Relaxed structures from a DFT study of H on O's site in LaAlO3 (R-3c)

They can include metastable forms and reference structures, such as a clean host or a free molecule. Learned potentials proposed many of the starting structures, and made any amorphous part.

A periodic cell (Al16HLa16O47, charge +1), relaxed in r2SCAN:
80
Lattice="-5.3688 3.0997 8.7405 -5.3688 -3.0997 -8.7405 0 -6.1993 8.7405" pbc="T T T"
La -5.413 -3.098 -5.463
Al -5.369 -6.198 -4.367
O -5.215 -4.652 -3.278
O -6.787 -2.458 -3.276
O -4.091 -2.228 -3.333
Al -5.367 -3.108 -2.191
La -5.383 -6.201 -1.093
O -6.632 -4.015 -1.097
O -3.948 -3.733 -1.09
La -8.049 -1.559 -1.117
O -5.521 -1.547 -1.097
La -2.681 -1.543 -1.068
Al -5.368 -9.295 0.004
O -5.218 -7.739 1.077
O -6.787 -5.557 1.094
O -4.094 -5.288 1.103
O -7.885 -3.109 1.075
La -5.349 -3.118 1.08
O -2.525 -3.096 1.087
O -4.107 -0.916 1.09
O -6.806 -0.615 1.141
O -1.416 -0.639 1.096
O -9.462 -0.87 1.154
Al -8.042 -1.627 2.134
Al -5.368 -6.206 2.18
Al -2.685 -1.552 2.183
O -6.633 -7.113 3.276
O -3.932 -6.898 3.256
La -8.05 -4.668 3.281
O -5.523 -4.657 3.284
La -2.686 -4.627 3.274
O -3.962 -2.461 3.266
O -9.301 -2.422 3.289
O -6.662 -2.151 3.299
O -1.265 -2.198 3.274
H -8.202 -0.009 3.283
La -5.332 -0.001 3.278
O -2.822 -0.007 3.283
Al -2.671 -7.675 4.419
Al -5.371 -3.097 4.374
Al -2.685 1.549 4.371
O -6.81 0.611 5.418
O -7.892 -6.199 5.459
La -5.379 -6.194 5.472
O -2.517 -6.182 5.464
O -9.463 -4.008 5.458
O -4.102 -4.012 5.461
O -6.782 -3.745 5.47
O -1.417 -3.734 5.471
La -8.057 -1.582 5.497
O -5.204 -1.551 5.461
La -2.685 -1.559 5.474
O -4.106 0.917 5.468
Al -5.37 -0.008 6.549
Al -8.049 -4.656 6.556
Al -2.684 -4.646 6.558
O -9.316 -5.576 7.641
O -3.949 -5.568 7.641
O -1.263 -5.295 7.645
La -5.358 -3.101 7.648
O -6.638 -0.915 7.637
O -3.948 -0.643 7.646
O -6.637 -5.296 7.654
O -8.213 -3.106 7.651
O -2.84 -3.107 7.656
O -5.524 1.537 7.659
Al -5.368 -6.195 8.745
Al -2.684 -1.554 8.737
Al -8.051 -1.549 8.74
La -8.057 -4.625 9.798
O -5.201 -4.642 9.822
La -2.684 -4.648 9.824
O -6.784 -2.454 9.831
O -4.101 -2.18 9.843
La -5.38 -0.013 9.825
Al -5.371 -3.106 10.922
O -6.659 -4.069 11.99
O -3.958 -3.745 12.024
O -5.533 -1.559 12.028
La -5.348 -3.085 14.215

A periodic cell (Al16HLa16O47, charge -1), relaxed in r2SCAN:
80
Lattice="-5.3688 3.0997 8.7405 -5.3688 -3.0997 -8.7405 0 -6.1993 8.7405" pbc="T T T"
La -5.264 -3.052 -5.451
Al -8.04 -1.556 -4.364
O -5.182 -4.656 -3.328
O -6.705 -2.398 -3.322
O -4.014 -2.235 -3.259
Al -5.363 -3.107 -2.203
O -6.692 -4.01 -1.196
La -5.361 -6.195 -1.107
O -4.016 -3.762 -1.051
O -5.525 -1.554 -1.077
La -8.059 -1.533 -1.074
La -2.669 -1.54 -1.089
Al -5.363 -9.288 0.028
Al -2.691 -4.638 -0.008
O -6.723 -5.529 1.01
O -7.833 -3.082 1.023
O -4.044 -0.851 1.048
O -5.218 -7.735 1.118
O -4.043 -5.32 1.128
La -5.348 -3.084 1.095
O -2.563 -3.086 1.087
O -9.408 -0.85 1.133
O -1.369 -0.677 1.124
O -6.741 -0.656 1.209
Al -5.381 -6.168 2.179
Al -8.09 -1.655 2.195
Al -2.675 -1.532 2.193
O -9.418 -2.73 3.075
O -6.723 -7.014 3.228
O -5.551 -4.588 3.227
O -4.028 -2.389 3.233
La -8.054 -4.695 3.295
La -2.698 -4.638 3.269
O -1.338 -2.262 3.313
La -5.38 0.028 3.275
O -2.814 0.008 3.283
O -4.042 -6.764 3.391
O -6.74 -2.203 3.363
H -8.615 -0.703 3.55
Al -2.669 -7.669 4.377
Al -5.38 -3.086 4.369
O -9.423 -3.996 5.428
O -4.048 -3.972 5.4
La -2.664 -1.537 5.438
O -6.71 0.735 5.433
O -7.916 -6.208 5.485
La -5.381 -6.188 5.461
O -2.514 -6.171 5.484
O -6.715 -3.805 5.518
O -1.366 -3.742 5.541
La -8.034 -1.545 5.474
O -5.229 -1.548 5.477
O -4.019 0.859 5.53
Al -8.058 -4.65 6.569
Al -2.689 -4.632 6.563
Al -5.352 0.005 6.567
O -9.376 -5.515 7.632
O -4.016 -5.53 7.591
O -8.202 -3.072 7.62
O -6.698 -0.842 7.604
O -6.7 -5.336 7.712
O -1.323 -5.312 7.713
La -5.377 -3.093 7.654
O -2.877 -3.108 7.662
O -4.012 -0.684 7.707
O -5.479 1.556 7.679
Al -2.68 -1.552 8.73
Al -5.373 -6.189 8.754
O -5.209 -4.627 9.827
La -2.668 -4.65 9.848
O -6.715 -2.389 9.774
La -5.401 -0.017 9.833
La -8.047 -4.631 9.863
O -4.034 -2.204 9.919
Al -5.374 -3.089 10.936
O -6.701 -3.946 11.963
O -4.026 -3.797 12.084
O -5.599 -1.62 12.082
Al -5.373 -0.034 13.091
La -5.358 -3.111 14.206

A periodic cell (Al40HLa40O119, charge +1), relaxed in r2SCAN:
200
Lattice="-2.6844 -4.6495 13.1107 8.0532 7.7492 8.7405 -13.4219 1.5498 4.3702" pbc="T T T"
La -5.369 0.005 3.274
O -2.83 -0.001 3.278
La -0.047 -0.002 3.277
O -1.264 2.184 3.276
O 1.435 2.394 3.256
Al -8.059 1.556 4.376
Al -2.691 1.551 4.37
O 1.278 0.868 5.402
O -6.796 0.64 5.461
O -1.42 0.637 5.457
O -4.108 0.911 5.461
O -9.498 0.951 5.519
O -7.889 3.107 5.452
La -5.369 3.105 5.458
O -2.526 3.099 5.461
La -0.02 3.104 5.469
O 2.847 3.113 5.47
Al -0.005 -0.007 6.549
Al -5.371 -0.001 6.551
Al 2.682 4.66 6.563
O -6.649 -0.906 7.639
O -1.27 -0.907 7.65
O -3.956 -0.642 7.646
O -5.528 1.549 7.646
La -2.688 1.547 7.646
La -8.017 1.551 7.646
O -0.143 1.555 7.62
O -9.349 3.682 7.623
O -3.953 3.737 7.643
O 1.423 3.738 7.648
O -1.265 4.01 7.641
O -9.35 -0.583 7.67
H -10.895 1.547 7.65
O -6.647 4.006 7.652
O 4.106 4.024 7.651
La 5.366 6.207 7.65
Al -8.062 -1.542 8.741
Al -2.69 -1.549 8.741
Al -5.37 3.102 8.739
Al 0 3.101 8.734
Al -10.73 3.173 8.79
O -1.426 -2.463 9.833
O -4.109 -2.186 9.835
O -13.279 -0.009 9.843
O -7.891 -0.003 9.837
La -5.369 -0.003 9.835
O -2.532 0 9.832
La -0.008 -0.001 9.83
O -9.499 2.152 9.777
O -4.11 2.189 9.83
O 1.26 2.183 9.827
O -6.797 2.464 9.832
O -1.421 2.454 9.821
La -2.685 4.646 9.829
La -8.031 4.665 9.845
O -5.218 4.654 9.827
O 0.157 4.651 9.829
La 2.678 4.652 9.832
O -1.428 6.841 9.836
O 3.945 6.839 9.834
O 1.256 7.122 9.847
O 6.634 7.113 9.838
La -10.749 -0.029 9.869
Al -8.06 1.546 10.917
Al -2.688 1.548 10.921
Al 2.68 1.55 10.927
Al -5.365 6.2 10.929
Al -0.007 6.199 10.928
Al 5.362 6.197 10.924
O -3.953 -3.748 12.012
O -5.531 -1.552 12.02
O -0.165 -1.558 12.028
O -10.906 -1.542 12.009
La -8.055 -1.549 12.018
La -2.696 -1.549 12.012
O -9.327 0.642 12.008
O -3.954 0.636 12.014
O 1.416 0.635 12.014
O -12.006 0.917 12.017
O -6.64 0.917 12.02
O -1.268 0.907 12.017
La -10.748 3.099 12.044
O -8.236 3.103 11.995
La -5.367 3.096 12.015
O -2.845 3.094 12.012
La -0.005 3.098 12.011
O 2.519 3.1 12.016
O -6.634 5.284 12.015
O -1.264 5.277 12.013
O 4.104 5.286 12.017
O -3.945 5.556 12.012
O 1.416 5.566 12.022
O -5.51 7.739 12.048
O -0.185 7.746 12.041
La -2.69 7.751 11.99
Al -2.687 -4.643 13.116
Al -10.743 0.002 13.114
Al -5.374 0.003 13.111
Al -0.003 0.004 13.109
Al -2.685 4.64 13.102
Al 2.683 4.647 13.108
Al -8.061 4.651 13.106
La -10.74 -3.097 14.205
O -7.893 -3.096 14.199
La -5.375 -3.095 14.198
O -2.543 -3.089 14.189
O -9.477 -0.91 14.198
O -4.109 -0.903 14.208
O -12.163 -0.636 14.206
O -6.793 -0.636 14.203
O -1.419 -0.641 14.211
La -8.055 1.549 14.202
La -2.689 1.547 14.197
O 0.155 1.549 14.204
O -10.579 1.552 14.2
O -5.215 1.553 14.2
La 2.68 1.55 14.202
O -6.795 3.738 14.194
O -1.428 3.73 14.198
O 3.943 3.737 14.202
O -9.481 4.012 14.198
O -4.109 4.012 14.197
O 1.258 4.012 14.203
O -7.892 6.2 14.203
La -5.388 6.193 14.197
O -2.524 6.189 14.19
La 0.022 6.188 14.19
O 2.835 6.199 14.201
La 5.361 6.191 14.206
O -4.091 8.434 14.264
Al -2.677 7.676 15.245
Al -13.426 -1.551 15.292
Al -2.688 -1.556 15.292
Al -8.056 -1.55 15.293
Al -5.371 3.101 15.289
Al -0.008 3.104 15.292
O -14.689 -2.469 16.388
O -9.323 -2.467 16.38
O -12.009 -2.19 16.394
O -6.635 -2.187 16.388
La -10.736 0.004 16.387
O -8.216 0.001 16.388
La -5.371 0.004 16.386
O -2.825 -0.02 16.401
La -0.009 0.021 16.38
O -6.633 2.197 16.386
O -1.27 2.192 16.388
O -9.32 2.464 16.387
O -3.948 2.453 16.383
O 1.408 2.462 16.389
La -8.055 4.647 16.388
La -2.693 4.629 16.396
La 2.679 4.65 16.389
O 5.205 4.646 16.389
O -5.51 4.666 16.373
O -0.18 4.668 16.377
O -3.934 6.9 16.407
O -6.632 7.112 16.386
Al -2.686 1.545 17.484
Al -8.056 1.553 17.48
Al 2.675 1.55 17.483
Al -5.373 6.205 17.483
La -13.431 -1.522 18.537
O -12.161 0.642 18.575
O -6.792 0.639 18.569
O -1.425 0.639 18.578
O -9.477 0.919 18.581
O -4.108 0.909 18.572
O 1.258 0.924 18.582
O -7.896 3.1 18.571
La -5.376 3.1 18.571
O -2.532 3.101 18.569
La -0.005 3.104 18.578
O 2.839 3.104 18.565
O -4.105 5.29 18.563
O 1.259 5.287 18.566
O -6.795 5.554 18.568
O -1.425 5.56 18.573
Al -10.745 -0.005 19.663
Al -5.374 0.001 19.664
Al -8.06 4.645 19.664
Al -2.691 4.646 19.666
Al 2.679 4.648 19.662
O -10.919 1.529 20.777
O -5.533 1.549 20.759
La -8.057 1.551 20.754
La -2.69 1.551 20.761
O -0.17 1.555 20.766
O -9.328 3.726 20.752
O -3.955 3.739 20.754
O 1.414 3.738 20.754
O -6.64 4.01 20.76
O -1.272 4.016 20.762
La -5.384 6.196 20.762
Al -5.374 3.1 21.847
Al -0.007 3.103 21.854
O -6.792 2.467 22.95
La -8.062 4.649 22.941
O -5.212 4.65 22.943
O -9.476 2.198 22.955

A periodic cell (Al16HLa16O47, charge +1), relaxed in HSE06:
80
Lattice="-5.3688 3.0997 8.7405 -5.3688 -3.0997 -8.7405 0 -6.1993 8.7405" pbc="T T T"
La -5.411 -3.1 -5.464
Al -5.369 -6.197 -4.368
O -5.188 -4.648 -3.284
O -6.797 -2.475 -3.276
O -4.097 -2.199 -3.324
Al -5.367 -3.109 -2.191
La -5.384 -6.201 -1.094
O -6.623 -4.04 -1.103
O -3.939 -3.717 -1.089
La -8.05 -1.557 -1.118
O -5.549 -1.553 -1.092
La -2.681 -1.544 -1.067
Al -5.367 -9.295 0.005
O -5.191 -7.736 1.075
O -6.796 -5.575 1.094
O -4.103 -5.265 1.108
O -7.861 -3.107 1.069
La -5.348 -3.117 1.08
O -2.5 -3.093 1.083
O -9.469 -0.892 1.149
O -4.115 -0.93 1.089
O -6.817 -0.591 1.146
O -1.427 -0.615 1.1
Al -8.042 -1.634 2.128
Al -5.367 -6.207 2.182
Al -2.685 -1.552 2.183
O -6.625 -7.136 3.271
O -3.921 -6.88 3.261
La -8.051 -4.668 3.281
O -5.548 -4.658 3.287
La -2.684 -4.628 3.275
O -3.95 -2.485 3.262
O -9.292 -2.446 3.28
O -1.255 -2.182 3.274
O -6.653 -2.132 3.296
H -8.233 -0.013 3.287
La -5.332 -0.001 3.277
O -2.848 -0.01 3.287
Al -2.671 -7.669 4.425
Al -5.37 -3.096 4.375
Al -2.685 1.549 4.371
O -6.82 0.596 5.417
O -7.869 -6.195 5.453
La -5.379 -6.193 5.471
O -2.492 -6.178 5.461
O -9.475 -4.027 5.457
O -4.11 -4.028 5.459
O -6.791 -3.72 5.474
O -1.425 -3.71 5.475
La -8.058 -1.582 5.497
La -2.684 -1.56 5.474
O -5.178 -1.546 5.456
O -4.115 0.94 5.473
Al -8.05 -4.655 6.555
Al -2.683 -4.646 6.559
Al -5.369 -0.008 6.551
O -9.308 -5.599 7.636
O -3.939 -5.591 7.636
O -1.253 -5.278 7.646
La -5.356 -3.1 7.648
O -6.629 -0.938 7.634
O -3.938 -0.626 7.648
O -6.627 -5.279 7.653
O -8.24 -3.109 7.656
O -2.865 -3.111 7.66
O -5.55 1.534 7.663
Al -5.368 -6.195 8.745
Al -2.684 -1.557 8.738
Al -8.05 -1.549 8.741
La -8.058 -4.626 9.8
O -5.176 -4.64 9.818
La -2.684 -4.645 9.822
O -6.793 -2.471 9.832
O -4.11 -2.158 9.848
La -5.381 -0.012 9.825
Al -5.371 -3.108 10.923
O -6.652 -4.092 11.989
O -3.947 -3.729 12.023
O -5.557 -1.564 12.032
La -5.347 -3.086 14.215

A periodic cell (Al16HLa16O47, net moment 1 μB), relaxed in HSE06:
80
Lattice="-5.3688 3.0997 8.7405 -5.3688 -3.0997 -8.7405 0 -6.1993 8.7405" pbc="T T T"
La -5.416 -3.101 -5.466
Al -5.368 -6.195 -4.368
Al -8.052 -1.549 -4.368
O -4.15 -2.267 -3.436
O -5.371 -4.652 -3.277
O -6.852 -2.412 -3.163
Al -5.366 -3.109 -2.189
O -3.879 -3.785 -1.207
La -5.383 -6.201 -1.095
La -8.049 -1.555 -1.114
O -5.38 -1.551 -1.092
La -2.678 -1.549 -1.076
O -6.559 -3.968 -0.973
Al -5.367 -9.295 0.003
Al -2.684 -4.648 0.002
O -4.169 -5.344 0.977
O -6.874 -0.655 1.028
O -1.484 -0.687 0.98
O -5.373 -7.745 1.083
O -8.045 -3.112 1.079
La -5.355 -3.116 1.089
O -2.68 -3.099 1.089
O -6.861 -5.513 1.215
O -4.171 -0.867 1.208
O -9.521 -0.83 1.258
Al -8.053 -1.629 2.132
Al -5.369 -6.208 2.181
Al -2.683 -1.555 2.182
O -3.86 -6.947 3.144
O -6.586 -2.185 3.179
O -1.194 -2.248 3.153
La -8.054 -4.67 3.28
O -5.365 -4.65 3.275
La -2.683 -4.629 3.272
H -8.063 -0.005 3.281
La -5.317 0 3.277
O -2.684 -0.005 3.281
O -6.563 -7.058 3.399
O -9.228 -2.365 3.408
O -3.883 -2.411 3.393
Al -2.682 -7.674 4.422
Al -5.369 -3.097 4.375
O -6.856 -3.796 5.342
O -1.491 -3.785 5.343
O -4.172 0.867 5.35
O -8.049 -6.199 5.46
La -5.383 -6.192 5.474
O -2.676 -6.185 5.467
La -8.054 -1.584 5.501
O -5.354 -1.556 5.467
La -2.684 -1.561 5.477
O -6.875 0.653 5.529
O -9.538 -3.957 5.58
O -4.174 -3.968 5.581
Al -5.367 -0.008 6.55
Al -8.052 -4.655 6.553
Al -2.683 -4.647 6.558
O -6.568 -5.343 7.535
O -1.191 -5.339 7.525
O -3.875 -0.687 7.529
La -5.351 -3.101 7.646
O -8.056 -3.104 7.651
O -2.689 -3.105 7.652
O -5.378 1.543 7.653
O -9.248 -5.522 7.76
O -3.875 -5.522 7.763
O -6.567 -0.865 7.759
Al -5.366 -6.196 8.746
Al -2.683 -1.556 8.737
O -4.175 -2.231 9.717
La -8.056 -4.622 9.795
O -5.354 -4.642 9.821
La -2.685 -4.643 9.82
La -5.385 -0.014 9.824
O -6.856 -2.406 9.955
Al -5.369 -3.107 10.921
O -3.883 -3.797 11.9
O -5.369 -1.558 12.026
O -6.583 -4.025 12.116
La -5.355 -3.09 14.21

A periodic cell (Al16HLa16O47, charge -1), relaxed in HSE06:
80
Lattice="-5.3688 3.0997 8.7405 -5.3688 -3.0997 -8.7405 0 -6.1993 8.7405" pbc="T T T"
La -5.216 -3.025 -5.449
Al -8.041 -1.557 -4.366
O -5.148 -4.655 -3.328
O -6.714 -2.423 -3.331
O -4.029 -2.201 -3.249
Al -5.365 -3.107 -2.203
O -6.685 -4.044 -1.211
La -5.362 -6.195 -1.106
O -5.564 -1.559 -1.073
La -8.057 -1.531 -1.068
La -2.674 -1.538 -1.096
O -4.003 -3.733 -1.049
Al -5.364 -9.284 0.03
Al -2.691 -4.638 -0.007
O -6.732 -5.554 0.999
O -7.791 -3.074 1.018
O -4.045 -0.869 1.033
O -5.169 -7.724 1.116
O -4.052 -5.274 1.142
La -5.341 -3.073 1.093
O -2.521 -3.073 1.072
O -9.413 -0.872 1.126
O -1.375 -0.629 1.143
O -6.74 -0.632 1.22
Al -5.383 -6.156 2.179
Al -8.092 -1.658 2.205
Al -2.671 -1.524 2.193
O -9.422 -2.792 3.043
O -6.723 -7.04 3.209
O -5.602 -4.583 3.231
O -4.023 -2.424 3.211
La -8.058 -4.703 3.295
La -2.7 -4.63 3.271
O -1.335 -2.246 3.319
La -5.408 0.026 3.277
O -2.873 0.001 3.295
O -4.047 -6.707 3.403
O -6.734 -2.176 3.378
H -8.692 -0.816 3.589
Al -2.668 -7.684 4.352
Al -5.38 -3.084 4.368
O -9.428 -4.019 5.419
O -4.052 -3.996 5.385
La -2.655 -1.53 5.427
O -6.708 0.705 5.425
O -7.871 -6.198 5.477
La -5.376 -6.185 5.46
O -2.467 -6.175 5.475
O -6.715 -3.767 5.544
La -8.026 -1.551 5.491
O -5.177 -1.54 5.468
O -1.372 -3.705 5.559
O -4.024 0.904 5.553
Al -8.058 -4.65 6.573
Al -2.688 -4.633 6.56
Al -5.348 0.006 6.568
O -9.371 -5.556 7.614
O -4.011 -5.563 7.569
O -8.25 -3.074 7.624
O -6.685 -0.882 7.591
O -6.696 -5.314 7.724
O -1.315 -5.282 7.723
La -5.382 -3.094 7.657
O -2.921 -3.113 7.669
O -3.998 -0.656 7.714
O -5.531 1.55 7.69
Al -2.68 -1.55 8.731
Al -5.37 -6.191 8.75
O -5.169 -4.621 9.816
O -6.724 -2.411 9.767
La -5.401 -0.016 9.832
La -2.665 -4.654 9.85
La -8.042 -4.64 9.877
O -4.046 -2.175 9.927
Al -5.373 -3.085 10.937
O -6.681 -3.971 11.943
O -4.018 -3.773 12.09
O -5.643 -1.63 12.098
Al -5.372 -0.033 13.086
La -5.356 -3.11 14.202

A periodic cell (Al16HLa16O47, charge +1), relaxed in DD-RSH-CAM:
80
Lattice="-5.3688 3.0997 8.7405 -5.3688 -3.0997 -8.7405 0 -6.1993 8.7405" pbc="T T T"
La -5.416 -3.098 -5.464
Al -5.368 -6.197 -4.368
O -5.196 -4.648 -3.283
O -6.793 -2.468 -3.276
O -4.094 -2.202 -3.323
Al -5.367 -3.108 -2.192
La -5.385 -6.201 -1.093
O -6.625 -4.034 -1.103
O -3.942 -3.724 -1.09
La -8.05 -1.561 -1.119
O -5.54 -1.552 -1.093
La -2.681 -1.542 -1.066
Al -5.367 -9.295 0.005
O -5.199 -7.738 1.077
O -6.792 -5.571 1.093
O -4.1 -5.273 1.106
O -7.868 -3.112 1.068
La -5.348 -3.119 1.078
O -2.509 -3.094 1.085
O -9.465 -0.89 1.147
O -4.112 -0.924 1.09
O -6.815 -0.602 1.142
O -1.423 -0.623 1.099
Al -8.042 -1.643 2.122
Al -5.367 -6.207 2.182
Al -2.685 -1.552 2.183
O -6.629 -7.127 3.272
O -3.924 -6.882 3.264
La -8.05 -4.67 3.281
O -5.54 -4.658 3.285
La -2.685 -4.628 3.275
O -3.953 -2.477 3.264
O -9.295 -2.442 3.279
O -1.26 -2.188 3.274
O -6.657 -2.142 3.292
H -8.227 -0.012 3.285
La -5.334 -0.001 3.278
O -2.84 -0.009 3.286
Al -2.671 -7.66 4.431
Al -5.37 -3.096 4.374
Al -2.685 1.549 4.371
O -6.817 0.606 5.42
O -7.878 -6.196 5.455
La -5.379 -6.192 5.471
O -2.499 -6.174 5.465
O -9.471 -4.019 5.458
O -4.106 -4.02 5.461
O -6.787 -3.729 5.473
O -1.422 -3.716 5.474
La -8.056 -1.582 5.497
La -2.685 -1.558 5.475
O -5.188 -1.547 5.457
O -4.112 0.933 5.471
Al -8.049 -4.655 6.555
Al -2.683 -4.644 6.56
Al -5.369 -0.008 6.55
O -9.311 -5.591 7.638
O -3.943 -5.581 7.639
O -1.256 -5.283 7.647
La -5.357 -3.099 7.648
O -6.632 -0.93 7.636
O -3.942 -0.635 7.646
O -6.631 -5.285 7.653
O -8.23 -3.108 7.655
O -2.857 -3.11 7.659
O -5.542 1.535 7.662
Al -5.368 -6.195 8.745
Al -2.683 -1.558 8.736
Al -8.05 -1.549 8.741
La -8.058 -4.624 9.801
O -5.186 -4.641 9.82
La -2.683 -4.647 9.822
O -6.789 -2.464 9.832
O -4.106 -2.168 9.846
La -5.38 -0.014 9.823
Al -5.371 -3.107 10.923
O -6.654 -4.081 11.994
O -3.95 -3.736 12.023
O -5.549 -1.563 12.031
La -5.347 -3.085 14.216

A periodic cell (Al16HLa16O47, charge -1), relaxed in DD-RSH-CAM:
80
Lattice="-5.3688 3.0997 8.7405 -5.3688 -3.0997 -8.7405 0 -6.1993 8.7405" pbc="T T T"
La -5.198 -3.02 -5.449
Al -8.041 -1.558 -4.366
O -5.153 -4.655 -3.329
O -6.705 -2.413 -3.335
O -4.023 -2.202 -3.244
Al -5.366 -3.106 -2.204
O -6.693 -4.035 -1.216
La -5.365 -6.192 -1.107
O -5.558 -1.559 -1.073
La -8.055 -1.528 -1.07
La -2.675 -1.534 -1.094
O -4.008 -3.739 -1.05
Al -5.364 -9.285 0.031
Al -2.692 -4.639 -0.007
O -6.726 -5.553 0.993
O -7.797 -3.08 1.016
O -4.035 -0.862 1.027
O -5.166 -7.723 1.118
O -4.048 -5.274 1.145
La -5.341 -3.075 1.091
O -2.525 -3.071 1.067
O -9.401 -0.876 1.115
O -6.727 -0.647 1.222
O -1.361 -0.634 1.157
Al -5.383 -6.153 2.181
Al -8.094 -1.676 2.198
Al -2.668 -1.523 2.194
O -9.432 -2.793 3.038
O -6.734 -7.033 3.202
O -5.604 -4.583 3.232
O -4.034 -2.418 3.2
La -8.06 -4.703 3.297
La -2.698 -4.621 3.271
O -1.348 -2.26 3.325
La -5.413 0.026 3.278
O -2.87 -0.002 3.299
O -4.056 -6.694 3.414
O -6.741 -2.188 3.378
H -8.687 -0.837 3.579
Al -2.667 -7.667 4.362
Al -5.38 -3.084 4.366
O -9.419 -4.012 5.416
O -4.043 -3.987 5.377
La -2.651 -1.531 5.427
O -6.704 0.711 5.422
O -7.873 -6.194 5.475
La -5.378 -6.18 5.46
O -2.47 -6.172 5.476
La -8.03 -1.559 5.494
O -5.183 -1.535 5.46
O -6.706 -3.768 5.554
O -1.362 -3.713 5.567
O -4.015 0.901 5.561
Al -8.058 -4.649 6.574
Al -2.687 -4.632 6.559
Al -5.348 0.007 6.567
O -4.022 -5.553 7.563
O -9.381 -5.549 7.607
O -8.249 -3.071 7.62
O -6.69 -0.881 7.586
O -6.703 -5.32 7.728
O -1.325 -5.287 7.733
La -5.375 -3.093 7.661
O -2.914 -3.112 7.666
O -4.007 -0.661 7.719
O -5.532 1.55 7.691
Al -5.369 -6.191 8.75
Al -2.681 -1.552 8.73
O -5.181 -4.625 9.822
O -6.72 -2.404 9.765
La -5.402 -0.018 9.828
La -2.667 -4.657 9.851
La -8.038 -4.646 9.883
O -4.039 -2.187 9.931
Al -5.376 -3.085 10.941
O -6.688 -3.959 11.945
O -4.024 -3.78 12.095
O -5.639 -1.633 12.101
Al -5.372 -0.036 13.084
La -5.354 -3.109 14.202

A periodic cell (Al16HLa16O47, net moment 1 μB), relaxed in DD-RSH-CAM:
80
Lattice="-5.3688 3.0997 8.7405 -5.3688 -3.0997 -8.7405 0 -6.1993 8.7405" pbc="T T T"
La -5.417 -3.099 -5.466
Al -5.368 -6.195 -4.368
Al -8.052 -1.549 -4.368
O -4.146 -2.272 -3.434
O -5.379 -4.653 -3.277
O -6.847 -2.405 -3.165
Al -5.367 -3.109 -2.189
O -3.883 -3.792 -1.207
La -5.383 -6.201 -1.093
La -8.049 -1.559 -1.116
O -5.371 -1.55 -1.094
La -2.679 -1.547 -1.075
O -6.563 -3.963 -0.974
Al -5.367 -9.295 0.003
Al -2.684 -4.648 0.002
O -4.164 -5.351 0.977
O -6.871 -0.666 1.024
O -1.479 -0.696 0.98
O -5.38 -7.746 1.086
O -8.053 -3.117 1.077
La -5.356 -3.117 1.088
O -2.69 -3.1 1.089
O -6.855 -5.508 1.213
O -4.167 -0.861 1.206
O -9.515 -0.827 1.254
Al -8.052 -1.637 2.127
Al -5.369 -6.207 2.182
Al -2.683 -1.554 2.182
O -3.864 -6.95 3.148
O -1.2 -2.255 3.154
O -6.59 -2.196 3.176
La -8.053 -4.673 3.279
O -5.357 -4.648 3.274
La -2.684 -4.629 3.273
H -8.053 -0.004 3.279
La -5.317 -0.001 3.278
O -2.676 -0.004 3.28
O -6.567 -7.05 3.399
O -9.231 -2.361 3.406
O -3.887 -2.403 3.393
Al -2.682 -7.667 4.428
Al -5.369 -3.097 4.375
O -6.852 -3.804 5.343
O -1.487 -3.79 5.344
O -4.168 0.861 5.349
O -8.058 -6.2 5.461
La -5.383 -6.19 5.474
O -2.684 -6.182 5.471
La -8.052 -1.584 5.5
O -5.364 -1.556 5.468
La -2.685 -1.557 5.478
O -6.871 0.663 5.531
O -4.17 -3.959 5.582
O -9.533 -3.949 5.579
Al -5.366 -0.008 6.55
Al -8.052 -4.655 6.553
Al -2.683 -4.646 6.559
O -6.573 -5.35 7.537
O -1.196 -5.344 7.527
O -3.881 -0.695 7.529
O -8.046 -3.104 7.65
La -5.351 -3.1 7.646
O -2.681 -3.104 7.651
O -5.369 1.544 7.653
O -9.251 -5.514 7.761
O -3.88 -5.512 7.764
O -6.572 -0.857 7.759
Al -5.367 -6.196 8.746
Al -2.683 -1.557 8.736
O -4.171 -2.242 9.715
La -8.055 -4.619 9.797
O -5.364 -4.644 9.822
La -2.684 -4.644 9.821
La -5.384 -0.016 9.823
O -6.852 -2.399 9.954
Al -5.369 -3.107 10.921
O -3.888 -3.804 11.901
O -5.361 -1.558 12.025
O -6.586 -4.014 12.12
La -5.355 -3.089 14.211
